Relaxed structures: MgTe

Hydrostatic pressure was applied to MgTe. The atoms and the lattice relaxed at each pressure.

MgTe (P63mc), relaxed in mBEEF (VASP):
{"group": "P6_3mc", "cell": {"a": 4.572, "c": 7.46}, "sites": [["Mg", "2b", "1/3", "2/3", 0.9971], ["Te", "2b", "1/3", "2/3", 0.3729]]}

MgTe (P63mc), relaxed in sX-LDA (VASP):
{"group": "P6_3mc", "cell": {"a": 4.478, "c": 7.29}, "sites": [["Mg", "2b", "1/3", "2/3", 0.9969], ["Te", "2b", "1/3", "2/3", 0.3731]]}

MgTe (P63mc), at 1 GPa, relaxed in r2SCAN (VASP):
{"group": "P6_3mc", "cell": {"a": 4.535, "c": 7.389}, "sites": [["Mg", "2b", "1/3", "2/3", 0.9969], ["Te", "2b", "1/3", "2/3", 0.3731]]}

MgTe (P63mc), at 1 GPa, relaxed in mBEEF (VASP):
{"group": "P6_3mc", "cell": {"a": 4.534, "c": 7.398}, "sites": [["Mg", "2b", "1/3", "2/3", 0.9971], ["Te", "2b", "1/3", "2/3", 0.3729]]}

MgTe (P63mc), at 1 GPa, relaxed in HSE06 (VASP):
{"group": "P6_3mc", "cell": {"a": 4.535, "c": 7.376}, "sites": [["Mg", "2b", "1/3", "2/3", 0.9967], ["Te", "2b", "1/3", "2/3", 0.3733]]}

MgTe (P63mc), at 1 GPa, relaxed in sX-LDA (VASP):
{"group": "P6_3mc", "cell": {"a": 4.444, "c": 7.237}, "sites": [["Mg", "2b", "1/3", "2/3", 0.9969], ["Te", "2b", "1/3", "2/3", 0.3731]]}

MgTe (P63mc), at 1 GPa, relaxed in LDA (SIESTA):
{"group": "P6_3mc", "cell": {"a": 4.488, "c": 7.287}, "sites": [["Mg", "2b", "1/3", "2/3", 0.9965], ["Te", "2b", "1/3", "2/3", 0.3735]]}

MgTe (P63mc), at 2 GPa, relaxed in r2SCAN (VASP):
{"group": "P6_3mc", "cell": {"a": 4.5, "c": 7.334}, "sites": [["Mg", "2b", "1/3", "2/3", 0.997], ["Te", "2b", "1/3", "2/3", 0.373]]}

MgTe (P63mc), at 2 GPa, relaxed in mBEEF (VASP):
{"group": "P6_3mc", "cell": {"a": 4.5, "c": 7.342}, "sites": [["Mg", "2b", "1/3", "2/3", 0.9971], ["Te", "2b", "1/3", "2/3", 0.3729]]}

MgTe (P63mc), at 2 GPa, relaxed in HSE06 (VASP):
{"group": "P6_3mc", "cell": {"a": 4.5, "c": 7.318}, "sites": [["Mg", "2b", "1/3", "2/3", 0.9967], ["Te", "2b", "1/3", "2/3", 0.3733]]}

MgTe (P63mc), at 2 GPa, relaxed in sX-LDA (VASP):
{"group": "P6_3mc", "cell": {"a": 4.413, "c": 7.187}, "sites": [["Mg", "2b", "1/3", "2/3", 0.9969], ["Te", "2b", "1/3", "2/3", 0.3731]]}

MgTe (P63mc), at 2 GPa, relaxed in LDA (SIESTA):
{"group": "P6_3mc", "cell": {"a": 4.457, "c": 7.232}, "sites": [["Mg", "2b", "1/3", "2/3", 0.9964], ["Te", "2b", "1/3", "2/3", 0.3736]]}

MgTe (P63mc), at 3 GPa, relaxed in r2SCAN (VASP):
{"group": "P6_3mc", "cell": {"a": 4.469, "c": 7.284}, "sites": [["Mg", "2b", "1/3", "2/3", 0.997], ["Te", "2b", "1/3", "2/3", 0.373]]}

MgTe (P63mc), at 3 GPa, relaxed in mBEEF (VASP):
{"group": "P6_3mc", "cell": {"a": 4.468, "c": 7.292}, "sites": [["Mg", "2b", "1/3", "2/3", 0.9971], ["Te", "2b", "1/3", "2/3", 0.3729]]}

MgTe (P63mc), at 3 GPa, relaxed in HSE06 (VASP):
{"group": "P6_3mc", "cell": {"a": 4.468, "c": 7.266}, "sites": [["Mg", "2b", "1/3", "2/3", 0.9967], ["Te", "2b", "1/3", "2/3", 0.3733]]}

MgTe (P63mc), at 3 GPa, relaxed in sX-LDA (VASP):
{"group": "P6_3mc", "cell": {"a": 4.385, "c": 7.141}, "sites": [["Mg", "2b", "1/3", "2/3", 0.9969], ["Te", "2b", "1/3", "2/3", 0.3731]]}

MgTe (P63mc), at 3 GPa, relaxed in LDA (SIESTA):
{"group": "P6_3mc", "cell": {"a": 4.429, "c": 7.182}, "sites": [["Mg", "2b", "1/3", "2/3", 0.9963], ["Te", "2b", "1/3", "2/3", 0.3737]]}

MgTe (P63mc), at 4 GPa, relaxed in r2SCAN (VASP):
{"group": "P6_3mc", "cell": {"a": 4.44, "c": 7.237}, "sites": [["Mg", "2b", "1/3", "2/3", 0.997], ["Te", "2b", "1/3", "2/3", 0.373]]}

MgTe (P63mc), at 4 GPa, relaxed in mBEEF (VASP):
{"group": "P6_3mc", "cell": {"a": 4.439, "c": 7.245}, "sites": [["Mg", "2b", "1/3", "2/3", 0.9972], ["Te", "2b", "1/3", "2/3", 0.3728]]}

MgTe (P63mc), at 4 GPa, relaxed in HSE06 (VASP):
{"group": "P6_3mc", "cell": {"a": 4.442, "c": 7.222}, "sites": [["Mg", "2b", "1/3", "2/3", 0.9967], ["Te", "2b", "1/3", "2/3", 0.3733]]}

MgTe (P63mc), at 4 GPa, relaxed in sX-LDA (VASP):
{"group": "P6_3mc", "cell": {"a": 4.358, "c": 7.099}, "sites": [["Mg", "2b", "1/3", "2/3", 0.9969], ["Te", "2b", "1/3", "2/3", 0.3731]]}

MgTe (P63mc), at 4 GPa, relaxed in LDA (SIESTA):
{"group": "P6_3mc", "cell": {"a": 4.404, "c": 7.134}, "sites": [["Mg", "2b", "1/3", "2/3", 0.9962], ["Te", "2b", "1/3", "2/3", 0.3738]]}
